Relaxed structures: Cd4SnGeO8

One point defect at a time was put into Cd4SnGeO8: Ge interstitial; H interstitial. The perfect cell has 28 atoms. Its lattice was held, and the atoms relaxed.

Cd4SnGeO8 (C2/m), relaxed in r2SCAN:
{"group": "C2/m", "cell": {"a": 11.282, "b": 6.332, "c": 6.268, "beta": 123.55}, "sites": [["Cd", "4e", 0.25, 0.25, 0], ["Cd", "4i", 0.1381, 0, 0.3875], ["Ge", "2d", 0, 0.5, 0.5], ["O", "4i", 0.198, 0.5, 0.7012], ["O", "4i", 0.2142, 0.5, 0.2055], ["O", "8j", 0.0007, 0.2879, 0.7379], ["Sn", "2b", 0, 0.5, 0]]}

Cd4SnGeO8 (C2/m), relaxed in PBEsol:
{"group": "C2/m", "cell": {"a": 11.255, "b": 6.323, "c": 6.287, "beta": 123.69}, "sites": [["Cd", "4e", 0.25, 0.25, 0], ["Cd", "4i", 0.1386, 0, 0.3881], ["Ge", "2d", 0, 0.5, 0.5], ["O", "4i", 0.2, 0.5, 0.7043], ["O", "4i", 0.2159, 0.5, 0.2061], ["O", "8j", 0.0003, 0.2868, 0.7373], ["Sn", "2b", 0, 0.5, 0]]}

Cd4SnGeO8 (C2/m), relaxed in r2SCAN+rVV10:
{"group": "C2/m", "cell": {"a": 11.266, "b": 6.293, "c": 6.243, "beta": 123.47}, "sites": [["Cd", "4e", 0.25, 0.25, 0], ["Cd", "4i", 0.1377, 0, 0.3865], ["Ge", "2d", 0, 0.5, 0.5], ["O", "4i", 0.1979, 0.5, 0.7001], ["O", "4i", 0.214, 0.5, 0.2066], ["O", "8j", 0.0014, 0.2869, 0.7383], ["Sn", "2b", 0, 0.5, 0]]}

A neutral Ge interstitial in Cd4SnGeO8 (C2/m), 28-atom cell, relaxed in r2SCAN:
29
Lattice="0 -6.3323 0 5.6371 3.1661 0.2061 -1.6682 3.1661 10.3932" pbc="T T T"
O 4.592 -1.341 1.51
O 2.222 -0.137 1.594
O 2.336 -3.389 1.794
O 4.441 1.366 1.823
Cd 0.984 -1.78 2.544
Cd 0.801 1.333 2.473
Ge 3.776 -0.175 2.722
Ge 3.756 2.77 2.925
O -0.283 -3.339 3.604
O 2.941 -1.347 3.946
O 2.978 1.252 3.927
O 0.516 -0.174 4.148
Cd -0.6 -1.811 5.265
Cd 4.786 4.51 5.327
Sn 2.123 -0.058 5.35
O 3.805 -0.154 6.415
O 1.164 -1.408 6.648
O 1.121 1.264 6.555
O 4.385 2.983 6.856
Cd 2.213 3.059 7.278
Ge 0.275 -0.044 7.764
Cd 3.925 -0.014 8.553
O -0.488 1.368 8.752
O -0.582 -1.375 8.949
O 1.762 -0.064 8.944
O 2.333 3.139 9.41
Sn -1.568 0.069 10.212
Cd 1.177 1.486 10.413
Cd 1.137 4.677 10.417

A neutral Ge interstitial in Cd4SnGeO8 (C2/m), 28-atom cell, relaxed in PBEsol:
29
Lattice="0 -6.3229 0 5.6243 3.1614 0.1885 -1.6974 3.1614 10.4103" pbc="T T T"
O 4.555 -1.386 1.539
O 2.202 -0.132 1.584
O 2.322 -3.359 1.754
O 4.455 1.367 1.774
Cd 0.973 -1.762 2.546
Cd 0.822 1.365 2.478
Ge 3.76 -0.157 2.723
Ge 3.775 2.828 2.886
O -0.274 -3.317 3.618
O 2.929 -1.367 3.946
O 2.971 1.256 3.91
O 0.487 -0.149 4.135
Cd -0.638 -1.776 5.257
Cd 4.783 4.536 5.333
Sn 2.102 -0.056 5.35
O 3.794 -0.137 6.413
O 1.137 -1.415 6.639
O 1.095 1.269 6.576
O 4.338 3 6.838
Cd 2.185 3.061 7.289
Ge 0.245 -0.059 7.778
Cd 3.88 -0.045 8.545
O -0.537 1.343 8.812
O -0.608 -1.411 8.939
O 1.734 -0.082 8.965
O 2.271 3.101 9.416
Sn -1.605 0.011 10.242
Cd 1.13 1.469 10.427
Cd 1.097 4.651 10.417

A neutral Ge interstitial in Cd4SnGeO8 (C2/m), 28-atom cell, relaxed in r2SCAN+rVV10:
29
Lattice="0 -6.2931 0 5.6288 3.1465 0.2144 -1.6492 3.1465 10.3596" pbc="T T T"
O 4.59 -1.346 1.51
O 2.227 -0.133 1.59
O 2.346 -3.357 1.795
O 4.444 1.359 1.812
Cd 0.981 -1.765 2.532
Cd 0.811 1.332 2.465
Ge 3.774 -0.174 2.718
Ge 3.766 2.77 2.924
O -0.28 -3.322 3.592
O 2.936 -1.351 3.936
O 2.982 1.25 3.921
O 0.523 -0.175 4.134
Cd -0.586 -1.813 5.252
Sn 2.126 -0.056 5.339
Cd 4.777 4.47 5.316
O 3.799 -0.163 6.408
O 1.115 1.265 6.531
O 1.167 -1.406 6.63
O 4.382 2.953 6.851
Cd 2.218 3.038 7.26
Ge 0.282 -0.045 7.741
Cd 3.929 -0.008 8.54
O -0.474 1.367 8.729
O -0.561 -1.371 8.928
O 1.773 -0.06 8.91
O 2.356 3.123 9.387
Sn -1.546 0.072 10.191
Cd 1.19 1.479 10.381
Cd 1.155 4.654 10.388

A neutral H interstitial in Cd4SnGeO8 (C2/m), 28-atom cell, relaxed in r2SCAN:
29
Lattice="0 -6.3323 0 5.6371 3.1661 0.2061 -1.6682 3.1661 10.3932" pbc="T T T"
Cd 2.843 -1.509 0.139
Cd 2.774 -4.699 0.245
Sn 5.618 0.096 0.251
O 1.668 -3.051 1.155
O 4.663 -1.286 1.534
O 4.637 1.394 1.583
O 2.28 0.028 1.689
Cd 0.105 0.051 2.051
Ge 3.779 0.026 2.793
Cd 1.818 -3.151 3.315
O -0.351 -3.165 3.669
O 2.921 -1.325 3.981
O 2.916 1.349 4.002
O 0.285 -0.01 4.189
Sn 1.947 -0.004 5.32
Cd 4.74 -1.59 5.379
Cd 4.764 1.576 5.403
O 3.606 -0.005 6.479
O 0.953 -1.319 6.71
O 0.931 1.326 6.657
O 4.19 3.17 6.934
Cd 2.047 3.102 7.314
Ge 0.031 0.058 7.801
H 2.031 -0.893 8.436
Cd 4.157 0.122 8.54
O 1.804 -0.063 8.891
O -0.65 -1.209 9.098
O -0.605 1.375 9.052
O 2.287 3.274 9.47

A neutral H interstitial in Cd4SnGeO8 (C2/m), 28-atom cell, relaxed in PBEsol:
29
Lattice="0 -6.3229 0 5.6243 3.1614 0.1885 -1.6974 3.1614 10.4103" pbc="T T T"
Sn 5.591 0.154 0.2
Cd 2.632 -4.733 0.336
O 1.648 -3 1.148
O 4.665 -1.279 1.477
O 4.576 1.409 1.562
O 2.244 -0.066 1.678
Cd 0.074 0.047 2.045
Ge 3.767 0.006 2.774
Cd 1.807 -3.131 3.3
O -0.343 -3.158 3.669
O 2.925 -1.345 3.981
O 2.892 1.348 3.962
O 0.267 0.008 4.171
Sn 1.94 -0.007 5.306
Cd 4.752 -1.567 5.382
Cd 4.729 1.602 5.36
O 3.62 0.015 6.444
O 0.933 -1.332 6.67
O 0.954 1.331 6.662
O 4.177 3.176 6.911
Cd 2.043 3.132 7.29
Ge 0.055 0.035 7.798
Cd 4.087 0.118 8.508
H 1.976 -1.06 8.82
O 1.791 -0.084 8.905
O -0.602 1.395 9.041
O -0.696 -1.211 9.105
O 2.205 3.402 9.446
Cd 1.187 1.633 10.484

A neutral H interstitial in Cd4SnGeO8 (C2/m), 28-atom cell, relaxed in r2SCAN+rVV10:
29
Lattice="0 -6.2931 0 5.6288 3.1465 0.2144 -1.6492 3.1465 10.3596" pbc="T T T"
Sn 5.601 0.137 0.238
Cd 2.692 -4.685 0.307
O 1.641 -2.994 1.156
O 4.663 -1.272 1.507
O 4.596 1.4 1.581
O 2.269 -0.023 1.698
Cd 0.094 0.052 2.033
Ge 3.78 0.013 2.783
Cd 1.823 -3.127 3.307
O -0.339 -3.148 3.64
O 2.945 -1.335 3.978
O 2.921 1.339 3.98
O 0.306 -0.008 4.162
Sn 1.96 -0.013 5.299
Cd 4.765 -1.574 5.375
Cd 4.762 1.575 5.376
O 3.616 -0.002 6.453
O 0.96 1.319 6.633
O 0.955 -1.325 6.669
O 4.21 3.152 6.924
Cd 2.069 3.097 7.27
Ge 0.071 0.044 7.771
Cd 4.147 0.125 8.506
H 2.039 -0.987 8.635
O 1.815 -0.064 8.868
O -0.567 1.383 9.01
O -0.64 -1.199 9.073
O 2.286 3.334 9.424
Cd 1.22 1.638 10.466
